Crystal record: BaAlAs2O8 (P-3m1)

This crystal was built from BaAlP2O8 (P-3m1) by replacing P by As.

How was it computed?
The geometry is from r2SCAN (500 eV cutoff) under symmetry constraints. Values from the hybrid HSE06 and the hybrid HISS+SOC follow a separate relaxation.

Computing times, on virtual CPUs of a shared AMD EPYC server
Method | k-points | One run
r2SCAN | 8×8×5 | 49 s on 1 CPU
HSE06 | 8×8×5 | 54 s on 8 CPUs
HISS+SOC | 8×8×5 | 3.8 min on 16 CPUs
One run is the wall time to compute the 12-atom cell from scratch, at fixed geometry with those k-points, plus any analysis of its bands, orbitals and charges, which differs between methods.

A machine-learned potential finds that this structure, once disturbed, distorts and gains at least 26 meV per atom. HSE06 tends to make a metal's bands too wide and its moments too large, so a GGA is often nearer to measurement. HISS+SOC tends to make a metal's bands too wide and its moments too large, so a GGA is often nearer to measurement. HISS is a doubly range-separated hybrid on PBE, with exact exchange only at middle range. The density of states is a broadened average over interpolated bands, and can be 20% or more from the value at the Fermi level itself.

Where are the atoms?
{"space_group": "P-3m1 (No. 164)", "abc_angstrom": [5.31, 5.31, 7.268], "angles": [90, 90, 120], "sites": [["O", "2d", 0.3333, 0.6667, 0.042], ["O", "6i", 0.1594, 0.3187, 0.3404], ["Al", "1b", 0, 0, 0.5], ["As", "2d", 0.3333, 0.6667, 0.2728], ["Ba", "1a", 0, 0, 0]]}

What is known of its stability?
At 0 K, PBEsol in a DFT program finds it unstable, with imaginary vibration at the zone centre (down to 66i cm⁻¹).

What does the calculation predict?
Property | r2SCAN | HSE06 | HISS+SOC
Formation energy (eV/atom) | −2.010 | −1.837 | n/a
Volume per atom (Å³) | 14.79 | 14.89 | 14.62
Bulk modulus (GPa) | 76 | n/a | n/a
Density of states within 0.4 eV of E_F (states/eV per atom) | 0.56 | 0.48 | 0.48
Shear modulus (GPa) | 33 | n/a | n/a
Debye temperature from elasticity (K) | 381 | n/a | n/a

It has no band gap in r2SCAN, and the states at the Fermi level are mainly O p. It has none in HSE06 or HISS+SOC either.